Relaxed structures: Y

In pure Y, every Y atom was replaced by La, Sm, Gd or Hf. Each began in the structure of Y, and the atoms and the lattice relaxed within its symmetry.

La (P63/mmc), relaxed in PBE (VASP):
{"group": "P6_3/mmc", "cell": {"a": 3.775, "c": 6.103}, "sites": [["La", "2c", "1/3", "2/3", 0.25]]}

Sm (P63/mmc), spin-polarized, relaxed in PBE (VASP):
{"group": "P6_3/mmc", "cell": {"a": 3.817, "c": 6.12}, "sites": [["Sm", "2c", "1/3", "2/3", 0.25]]}

Gd (P63/mmc), spin-polarized, relaxed in PBE (VASP):
{"group": "P6_3/mmc", "cell": {"a": 3.644, "c": 5.828}, "sites": [["Gd", "2c", "1/3", "2/3", 0.25]]}
